Relaxed structures: K3TaNb2O9

In K3TaNb2O9, a fraction x of the K atoms was replaced by Na. Every composition used one cell of 15 atoms with 3 of these sites, and the atoms and the lattice relaxed.

K3TaNb2O9 (Amm2), relaxed in PBE (CP2K):
{"group": "Amm2", "cell": {"a": 3.989, "b": 17.279, "c": 5.787}, "sites": [["K", "2b", 0.5, 0, 0.1647], ["K", "4e", 0.5, 0.1671, 0.669], ["Nb", "4d", 0, 0.1657, 0.1832], ["O", "2b", 0.5, 0, 0.6465], ["O", "4d", 0, 0.0816, 0.8959], ["O", "4d", 0, 0.0837, 0.3992], ["O", "4d", 0, 0.2477, 0.3963], ["O", "4e", 0.5, 0.1661, 0.1455], ["Ta", "2a", 0, 0, 0.6804]]}

K2NaTaNb2O9 (Pm), relaxed in PBEsol (VASP):
{"group": "Pm", "cell": {"a": 5.657, "b": 3.958, "c": 8.912, "beta": 108.47}, "sites": [["K", "1b", 0.168, 0.5, 0.337], ["K", "1b", 0.8318, 0.5, 0.6707], ["Na", "1b", 0.5331, 0.5, 0.0069], ["Nb", "1a", 0.0121, 0, 0.0041], ["Nb", "1a", 0.6763, 0, 0.3364], ["O", "1a", 0.1535, 0, 0.8373], ["O", "1a", 0.3204, 0, 0.1691], ["O", "1a", 0.4896, 0, 0.5053], ["O", "1a", 0.652, 0, 0.8414], ["O", "1a", 0.8163, 0, 0.1689], ["O", "1a", 0.9883, 0, 0.5031], ["O", "1b", 0.3204, 0.5, 0.6743], ["O", "1b", 0.6509, 0.5, 0.3332], ["O", "1b", 0.9799, 0.5, 0.0047], ["Ta", "1a", 0.3423, 0, 0.6729]]}

K2NaTaNb2O9 (Pm), relaxed in PBE (CP2K):
{"group": "Pm", "cell": {"a": 5.753, "b": 3.973, "c": 9.035, "beta": 108.47}, "sites": [["K", "1b", 0.1664, 0.5, 0.3376], ["K", "1b", 0.8368, 0.5, 0.6703], ["Na", "1b", 0.4702, 0.5, 0.002], ["Nb", "1a", 0.653, 0, 0.3365], ["Nb", "1a", 0.9843, 0, 0.0027], ["O", "1a", 0.0231, 0, 0.5096], ["O", "1a", 0.1933, 0, 0.84], ["O", "1a", 0.3571, 0, 0.1705], ["O", "1a", 0.5163, 0, 0.5027], ["O", "1a", 0.6846, 0, 0.8385], ["O", "1a", 0.8504, 0, 0.1673], ["O", "1b", 0.0275, 0.5, 0.0039], ["O", "1b", 0.3565, 0.5, 0.6757], ["O", "1b", 0.6868, 0.5, 0.3347], ["Ta", "1a", 0.3241, 0, 0.6733]]}

KNa2TaNb2O9 (Pm), relaxed in PBEsol (VASP):
{"group": "Pm", "cell": {"a": 5.635, "b": 3.943, "c": 8.848, "beta": 107.89}, "sites": [["K", "1b", 0.5024, 0.5, 0.0062], ["Na", "1b", 0.1981, 0.5, 0.3424], ["Na", "1b", 0.8618, 0.5, 0.6829], ["Nb", "1a", 0.0103, 0, 0.0079], ["Nb", "1a", 0.6784, 0, 0.3434], ["O", "1a", 0.1538, 0, 0.8349], ["O", "1a", 0.3186, 0, 0.1688], ["O", "1a", 0.4688, 0, 0.4929], ["O", "1a", 0.6575, 0, 0.8299], ["O", "1a", 0.8231, 0, 0.1719], ["O", "1a", 0.98, 0, 0.5089], ["O", "1b", 0.3096, 0.5, 0.6645], ["O", "1b", 0.6474, 0.5, 0.3387], ["O", "1b", 0.9841, 0.5, 0.0005], ["Ta", "1a", 0.3409, 0, 0.6715]]}

Na3TaNb2O9 (Amm2), relaxed in PBEsol (VASP):
{"group": "Amm2", "cell": {"a": 3.925, "b": 16.767, "c": 5.623}, "sites": [["Na", "2b", 0.5, 0, 0.1438], ["Na", "4e", 0.5, 0.168, 0.6365], ["Nb", "4d", 0, 0.1665, 0.1571], ["O", "2b", 0.5, 0, 0.6906], ["O", "4d", 0, 0.0819, 0.9349], ["O", "4d", 0, 0.0848, 0.4342], ["O", "4d", 0, 0.2497, 0.4329], ["O", "4e", 0.5, 0.1672, 0.1899], ["Ta", "2a", 0, 0, 0.6597]]}

Na3TaNb2O9 (Amm2), relaxed in PBE (CP2K):
{"group": "Amm2", "cell": {"a": 3.941, "b": 16.916, "c": 5.674}, "sites": [["Na", "2b", 0.5, 0, 0.1811], ["Na", "4e", 0.5, 0.1667, 0.6888], ["Nb", "4d", 0, 0.166, 0.176], ["O", "2b", 0.5, 0, 0.6404], ["O", "4d", 0, 0.0819, 0.396], ["O", "4d", 0, 0.0836, 0.8934], ["O", "4d", 0, 0.2498, 0.3951], ["O", "4e", 0.5, 0.1663, 0.1379], ["Ta", "2a", 0, 0, 0.6736]]}
